Relaxed structures: La3In2Ga

Films of La3In2Ga with (10-10) faces were cut to different thicknesses. Each has the bulk's composition, and bare surfaces. Indices refer to the conventional cell of the ordered crystal (P-3m1). On the cubic axes of the simpler crystal in which Ga and In aren't told apart, (10-10) is of the type {211}. The in-plane lattice was held at the bulk's, and all atoms relaxed.

The (10-10) surface of La3In2Ga (P-3m1), 4.7 Å film, relaxed in r2SCAN:
6
Lattice="5.5061 0 0 0 6.7741 0 0 0 16.1302" pbc="T T F"
La 0 2.579 6.503
In 0 5.846 6.7
La 2.753 0 8.065
Ga 2.753 3.387 8.065
In 0 0.928 9.43
La 0 4.195 9.627

The (10-10) surface of La3In2Ga (P-3m1), 4.7 Å film, relaxed in PBEsol:
6
Lattice="5.4228 0 0 0 6.6618 0 0 0 16.1302" pbc="T T F"
La 0 2.499 6.517
In 0 5.719 6.705
La 2.711 0 8.065
Ga 2.711 3.331 8.065
In 0 0.942 9.426
La 0 4.163 9.613

The (10-10) surface of La3In2Ga (P-3m1), 9.4 Å film, relaxed in r2SCAN:
12
Lattice="5.5061 0 0 0 6.7741 0 0 0 20.8254" pbc="T T F"
La 0 2.516 6.655
In 0 5.721 6.755
Ga 2.753 3.395 7.828
La 2.753 6.729 7.992
In 0 0.918 9.576
La 0 4.296 9.846
La 2.753 2.478 10.98
In 2.753 5.856 11.249
La 0 0.045 12.833
Ga 0 3.379 12.997
In 2.753 1.053 14.07
La 2.753 4.258 14.171

The (10-10) surface of La3In2Ga (P-3m1), 9.4 Å film, relaxed in PBEsol:
12
Lattice="5.4228 0 0 0 6.6618 0 0 0 20.8254" pbc="T T F"
La 0 2.393 6.759
In 0 5.562 6.844
Ga 2.711 3.423 7.851
La 2.711 0.05 7.998
In 0 0.863 9.66
La 0 4.183 9.874
La 2.711 2.479 10.951
In 2.711 5.799 11.165
La 0 6.612 12.827
Ga 0 3.239 12.974
In 2.711 1.1 13.981
La 2.711 4.269 14.067

The (10-10) surface of La3In2Ga (P-3m1), 14.1 Å film, relaxed in r2SCAN:
18
Lattice="5.5061 0 0 0 6.7741 0 0 0 25.5206" pbc="T T F"
La 0 2.542 6.536
In 0 5.771 6.65
Ga 2.753 3.342 7.861
La 2.753 6.765 7.933
In 0 0.931 9.513
La 0 4.298 9.687
In 2.753 5.726 11.15
La 2.753 2.358 11.178
La 0 0 12.76
Ga 0 3.387 12.76
La 2.753 4.416 14.342
In 2.753 1.048 14.371
La 0 2.476 15.834
In 0 5.843 16.008
La 2.753 0.009 17.587
Ga 2.753 3.432 17.66
In 0 1.003 18.871
La 0 4.232 18.985

The (10-10) surface of La3In2Ga (P-3m1), 14.1 Å film, relaxed in PBEsol:
18
Lattice="5.4228 0 0 0 6.6618 0 0 0 25.5206" pbc="T T F"
La 0 2.457 6.66
In 0 5.649 6.747
La 2.711 0.071 7.986
Ga 2.711 3.388 7.952
In 0 0.906 9.59
La 0 4.214 9.731
In 2.711 5.633 11.139
La 2.711 2.309 11.219
La 0 0 12.76
Ga 0 3.331 12.76
La 2.711 4.353 14.302
In 2.711 1.029 14.382
La 0 2.447 15.79
In 0 5.756 15.931
La 2.711 6.59 17.535
Ga 2.711 3.274 17.569
In 0 1.013 18.774
La 0 4.204 18.861

The (10-10) surface of La3In2Ga (P-3m1), 18.8 Å film, relaxed in r2SCAN:
24
Lattice="5.5061 0 0 0 6.7741 0 0 0 30.2159" pbc="T T F"
La 0 2.545 6.53
In 0 5.746 6.657
Ga 2.753 3.38 7.826
La 2.753 0 7.871
In 0 0.919 9.474
La 0 4.297 9.737
La 2.753 2.391 11.079
In 2.753 5.789 11.092
La 0 0.122 12.728
Ga 0 3.391 12.827
La 2.753 4.465 14.196
In 2.753 1.131 14.347
In 0 5.643 15.869
La 0 2.309 16.019
Ga 2.753 3.383 17.389
La 2.753 6.652 17.488
In 0 0.985 19.124
La 0 4.384 19.137
La 2.753 2.477 20.479
In 2.753 5.855 20.742
La 0 0 22.345
Ga 0 3.394 22.39
In 2.753 1.028 23.559
La 2.753 4.229 23.686

The (10-10) surface of La3In2Ga (P-3m1), 18.8 Å film, relaxed in PBEsol:
24
Lattice="5.4228 0 0 0 6.6618 0 0 0 30.2159" pbc="T T F"
La 0 2.465 6.711
In 0 5.623 6.849
La 2.711 0.145 7.94
Ga 2.711 3.474 7.951
In 0 0.875 9.616
La 0 4.197 9.857
La 2.711 2.383 11.147
In 2.711 5.737 11.075
La 0 0.059 12.792
Ga 0 3.287 12.922
La 2.711 4.469 14.18
In 2.711 1.193 14.324
In 0 5.468 15.892
La 0 2.193 16.036
Ga 2.711 3.375 17.294
La 2.711 6.603 17.423
In 0 0.925 19.141
La 0 4.279 19.069
La 2.711 2.465 20.359
In 2.711 5.787 20.6
Ga 0 3.188 22.265
La 0 6.517 22.276
In 2.711 1.039 23.367
La 2.711 4.196 23.504
